Relaxed structures: Sc4FeCu3

In Sc4FeCu3, a fraction x of the Fe atoms was replaced by Mn. Every composition used one cell of 16 atoms with 2 of these sites, and the atoms and the lattice relaxed.

Sc4FeCu3 (Pmmm), relaxed in r2SCAN (VASP):
{"group": "Pmmm", "cell": {"a": 3.208, "b": 4.553, "c": 9.036}, "sites": [["Cu", "1h", 0.5, 0.5, 0.5], ["Cu", "2s", 0.5, 0, 0.2464], ["Fe", "1f", 0.5, 0.5, 0], ["Sc", "1a", 0, 0, 0], ["Sc", "1c", 0, 0, 0.5], ["Sc", "2r", 0, 0.5, 0.2369]]}

Sc8MnFeCu6 (Fmmm), spin-polarized, relaxed in PBEsol (GPAW):
{"group": "Fmmm", "cell": {"a": 6.362, "b": 9.057, "c": 17.884}, "sites": [["Cu", "8i", 0, 0, 0.2502], ["Cu", "16m", 0, 0.2484, 0.3761], ["Fe", "4a", 0, 0, 0], ["Mn", "4b", 0, 0, 0.5], ["Sc", "8e", 0.25, 0.25, 0], ["Sc", "8f", 0.25, 0.25, 0.25], ["Sc", "16n", 0.2489, 0, 0.1181]]}

Sc4MnCu3 (Pmmm), spin-polarized, relaxed in r2SCAN (VASP):
{"group": "Pmmm", "cell": {"a": 3.288, "b": 4.616, "c": 9.307}, "sites": [["Cu", "1h", 0.5, 0.5, 0.5], ["Cu", "2s", 0.5, 0, 0.2426], ["Mn", "1f", 0.5, 0.5, 0], ["Sc", "1a", 0, 0, 0], ["Sc", "1c", 0, 0, 0.5], ["Sc", "2r", 0, 0.5, 0.2595]]}

Sc4MnCu3 (Pmmm), spin-polarized, relaxed in PBEsol (GPAW):
{"group": "Pmmm", "cell": {"a": 3.137, "b": 4.567, "c": 9.105}, "sites": [["Cu", "1h", 0.5, 0.5, 0.5], ["Cu", "2s", 0.5, 0, 0.2473], ["Mn", "1f", 0.5, 0.5, 0], ["Sc", "1a", 0, 0, 0], ["Sc", "1c", 0, 0, 0.5], ["Sc", "2r", 0, 0.5, 0.2435]]}
